Relaxed structures: LaNiO2

Biaxial strain was applied to LaNiO2 in the (100) plane. Positive strain is tensile. The atoms and the rest of the lattice relaxed, so that the only stress is the imposed one.

LaNiO2 (P4/mmm), spin-polarized, relaxed in WC (SIESTA):
{"group": "P4/mmm", "cell": {"a": 3.896, "c": 3.367}, "sites": [["La", "1a", 0, 0, 0], ["Ni", "1d", 0.5, 0.5, 0.5], ["O", "2e", 0, 0.5, 0.5]]}

LaNiO2 (P4/mmm), -1% biaxial strain in the (100) plane, spin-polarized, relaxed in PBEsol (our DFT code):
{"group": "Pmmm", "cell": {"a": 3.322, "b": 3.843, "c": 3.911}, "sites": [["La", "1a", 0, 0, 0], ["Ni", "1h", 0.5, 0.5, 0.5], ["O", "1d", 0.5, 0, 0.5], ["O", "1f", 0.5, 0.5, 0]]}

LaNiO2 (P4/mmm), -1% biaxial strain in the (100) plane, spin-polarized, relaxed in r2SCAN (our DFT code) (doubtful):
{"group": "Pmmm", "cell": {"a": 3.345, "b": 3.903, "c": 3.969}, "sites": [["La", "1a", 0, 0, 0], ["Ni", "1h", 0.5, 0.5, 0.5], ["O", "1d", 0.5, 0, 0.5], ["O", "1f", 0.5, 0.5, 0]]}

LaNiO2 (P4/mmm), -1% biaxial strain in the (100) plane, spin-polarized, relaxed in HSE06 (our DFT code) (doubtful):
{"group": "Pmmm", "cell": {"a": 3.301, "b": 3.932, "c": 3.997}, "sites": [["La", "1a", 0, 0, 0], ["Ni", "1h", 0.5, 0.5, 0.5], ["O", "1d", 0.5, 0, 0.5], ["O", "1f", 0.5, 0.5, 0]]}

LaNiO2 (P4/mmm), -2% biaxial strain in the (100) plane, spin-polarized, relaxed in PBEsol (our DFT code):
{"group": "Pmmm", "cell": {"a": 3.288, "b": 3.805, "c": 3.938}, "sites": [["La", "1a", 0, 0, 0], ["Ni", "1h", 0.5, 0.5, 0.5], ["O", "1d", 0.5, 0, 0.5], ["O", "1f", 0.5, 0.5, 0]]}

LaNiO2 (P4/mmm), -2% biaxial strain in the (100) plane, spin-polarized, relaxed in r2SCAN (our DFT code) (doubtful):
{"group": "Pmmm", "cell": {"a": 3.312, "b": 3.863, "c": 3.996}, "sites": [["La", "1a", 0, 0, 0], ["Ni", "1h", 0.5, 0.5, 0.5], ["O", "1d", 0.5, 0, 0.5], ["O", "1f", 0.5, 0.5, 0]]}

LaNiO2 (P4/mmm), -2% biaxial strain in the (100) plane, spin-polarized, relaxed in HSE06 (our DFT code) (doubtful):
{"group": "Pmmm", "cell": {"a": 3.268, "b": 3.892, "c": 4.023}, "sites": [["La", "1a", 0, 0, 0], ["Ni", "1h", 0.5, 0.5, 0.5], ["O", "1d", 0.5, 0, 0.5], ["O", "1f", 0.5, 0.5, 0]]}

LaNiO2 (P4/mmm), -3% biaxial strain in the (100) plane, spin-polarized, relaxed in PBEsol (our DFT code):
{"group": "Pmmm", "cell": {"a": 3.255, "b": 3.766, "c": 3.966}, "sites": [["La", "1a", 0, 0, 0], ["Ni", "1h", 0.5, 0.5, 0.5], ["O", "1d", 0.5, 0, 0.5], ["O", "1f", 0.5, 0.5, 0]]}

LaNiO2 (P4/mmm), -3% biaxial strain in the (100) plane, spin-polarized, relaxed in r2SCAN (our DFT code) (doubtful):
{"group": "Pmmm", "cell": {"a": 3.278, "b": 3.824, "c": 4.024}, "sites": [["La", "1a", 0, 0, 0], ["Ni", "1h", 0.5, 0.5, 0.5], ["O", "1d", 0.5, 0, 0.5], ["O", "1f", 0.5, 0.5, 0]]}

LaNiO2 (P4/mmm), -3% biaxial strain in the (100) plane, spin-polarized, relaxed in HSE06 (our DFT code) (doubtful):
{"group": "Pmmm", "cell": {"a": 3.234, "b": 3.853, "c": 4.054}, "sites": [["La", "1a", 0, 0, 0], ["Ni", "1h", 0.5, 0.5, 0.5], ["O", "1d", 0.5, 0, 0.5], ["O", "1f", 0.5, 0.5, 0]]}

LaNiO2 (P4/mmm), -3% biaxial strain in the (100) plane, spin-polarized, relaxed in WC (SIESTA):
{"group": "Pmmm", "cell": {"a": 3.266, "b": 3.779, "c": 3.973}, "sites": [["La", "1a", 0, 0, 0], ["Ni", "1h", 0.5, 0.5, 0.5], ["O", "1d", 0.5, 0, 0.5], ["O", "1f", 0.5, 0.5, 0]]}

LaNiO2 (P4/mmm), -3% biaxial strain in the (100) plane, other dimensions held, spin-polarized, relaxed in PBEsol (our DFT code):
{"group": "Pmmm", "cell": {"a": 3.255, "b": 3.766, "c": 3.882}, "sites": [["La", "1a", 0, 0, 0], ["Ni", "1h", 0.5, 0.5, 0.5], ["O", "1d", 0.5, 0, 0.5], ["O", "1f", 0.5, 0.5, 0]]}

LaNiO2 (P4/mmm), -3% biaxial strain in the (100) plane, other dimensions held, spin-polarized, relaxed in r2SCAN (our DFT code) (doubtful):
{"group": "Pmmm", "cell": {"a": 3.278, "b": 3.824, "c": 3.942}, "sites": [["La", "1a", 0, 0, 0], ["Ni", "1h", 0.5, 0.5, 0.5], ["O", "1d", 0.5, 0, 0.5], ["O", "1f", 0.5, 0.5, 0]]}

LaNiO2 (P4/mmm), -3% biaxial strain in the (100) plane, other dimensions held, spin-polarized, relaxed in HSE06 (our DFT code) (doubtful):
{"group": "Pmmm", "cell": {"a": 3.234, "b": 3.853, "c": 3.972}, "sites": [["La", "1a", 0, 0, 0], ["Ni", "1h", 0.5, 0.5, 0.5], ["O", "1d", 0.5, 0, 0.5], ["O", "1f", 0.5, 0.5, 0]]}
